Relaxed structures: Ni2GaAl

Superlattices of Ni2GaAl and Ni2GeAl were built with (001) interfaces. Each has n planes of Ga and then n of Ge, and n was varied. Each stands free: its atoms and lattice relaxed, so the two kinds of layer share one in-plane lattice. The two pure crystals are given unstrained, in the same structure.

Ni4GaGeAl2 (P4/mmm), 2 + 2 superlattice, relaxed in PBE (VASP):
{"group": "P4/mmm", "cell": {"a": 4.067, "c": 11.904}, "sites": [["Al", "2g", 0, 0, 0.1251], ["Al", "2g", 0, 0, 0.3753], ["Ga", "2h", 0.5, 0.5, 0.3768], ["Ge", "2h", 0.5, 0.5, 0.127], ["Ni", "2e", 0, 0.5, 0.5], ["Ni", "2f", 0, 0.5, 0], ["Ni", "4i", 0, 0.5, 0.2487]]}
